Relaxed structures: Y2PdGa2

Films of Y2PdGa2 with (010) faces were cut to different thicknesses. Each has the bulk's composition, and bare surfaces. Indices refer to the conventional cell of the ordered crystal (C2/m). The in-plane lattice was held at the bulk's, and all atoms relaxed.

The (010) surface of Y2PdGa2 (C2/m), 4.3 Å film, relaxed in r2SCAN:
20
Lattice="10.5358 0.0061 0 -4.8871 9.4325 0 0 0 15.1377" pbc="T T F"
Ga 5.101 1.34 6.22
Ga 0.548 8.098 6.22
Y 7.804 2.61 6.56
Y 4.557 4.445 6.581
Y 1.092 4.994 6.581
Y -2.156 6.829 6.56
Pd 2.489 2.25 6.66
Pd 3.16 7.188 6.66
Ga 9.315 0.125 6.87
Ga -3.666 9.313 6.87
Ga -1.223 4.597 8.268
Ga 6.872 4.842 8.268
Pd 5.604 2.472 8.478
Pd 0.045 6.967 8.478
Y 3.536 0.278 8.557
Y 0.288 2.113 8.577
Y 5.361 7.326 8.577
Y 2.113 9.161 8.557
Ga 2.991 3.382 8.918
Ga 2.657 6.056 8.918

The (010) surface of Y2PdGa2 (C2/m), 6.4 Å film, relaxed in r2SCAN:
30
Lattice="10.5358 0.0061 0 -4.8871 9.4325 0 0 0 17.2753" pbc="T T F"
Ga 5.106 1.329 6.289
Ga 0.543 8.109 6.289
Ga 9.29 0.081 6.496
Pd 2.625 2.06 6.545
Pd 3.024 7.378 6.545
Ga -3.642 9.358 6.496
Y 4.634 4.617 6.624
Y 1.015 4.822 6.624
Y 7.778 2.76 6.779
Y -2.13 6.678 6.779
Y 3.468 0.215 8.638
Y 0.19 1.791 8.638
Pd 5.544 2.54 8.638
Ga 2.777 3.399 8.638
Ga -1.132 4.466 8.638
Ga 6.78 4.973 8.638
Ga 2.871 6.04 8.638
Pd 0.105 6.898 8.638
Y 5.458 7.648 8.638
Y 2.181 9.223 8.638
Y 7.778 2.76 10.496
Y -2.13 6.678 10.496
Pd 2.625 2.06 10.731
Y 4.634 4.617 10.651
Y 1.015 4.822 10.651
Pd 3.024 7.378 10.731
Ga 9.29 0.081 10.78
Ga -3.642 9.358 10.78
Ga 5.106 1.329 10.986
Ga 0.543 8.109 10.986

The (010) surface of Y2PdGa2 (C2/m), 8.6 Å film, relaxed in r2SCAN:
40
Lattice="10.5358 0.0061 0 -4.8871 9.4325 0 0 0 19.413" pbc="T T F"
Ga 5.018 1.289 6.284
Ga 0.631 8.15 6.284
Pd 2.594 1.974 6.576
Y 4.613 4.648 6.592
Y 1.035 4.791 6.592
Pd 3.054 7.464 6.576
Y 7.73 2.7 6.683
Y -2.081 6.738 6.683
Ga 9.322 0.166 6.76
Ga -3.673 9.273 6.76
Ga -1.151 4.48 8.416
Ga 6.8 4.959 8.416
Pd 5.559 2.534 8.556
Ga 2.819 3.376 8.591
Ga 2.83 6.063 8.591
Pd 0.09 6.905 8.556
Y 3.442 0.189 8.76
Y 0.232 1.827 8.834
Y 5.416 7.612 8.834
Y 2.207 9.25 8.76
Y 7.86 2.896 10.579
Y -2.211 6.543 10.579
Y 4.651 4.534 10.653
Y 0.998 4.905 10.653
Ga 5.273 1.347 10.822
Ga 0.376 8.092 10.822
Pd 2.534 2.189 10.857
Pd 3.115 7.25 10.857
Ga 9.244 0.242 10.997
Ga -3.595 9.196 10.997
Y 0.362 2.022 12.73
Ga -1.23 4.557 12.653
Ga 6.878 4.882 12.653
Y 5.287 7.417 12.73
Y 3.479 0.075 12.821
Pd 5.498 2.748 12.837
Pd 0.151 6.691 12.837
Y 2.17 9.364 12.821
Ga 3.074 3.434 13.129
Ga 2.575 6.005 13.129
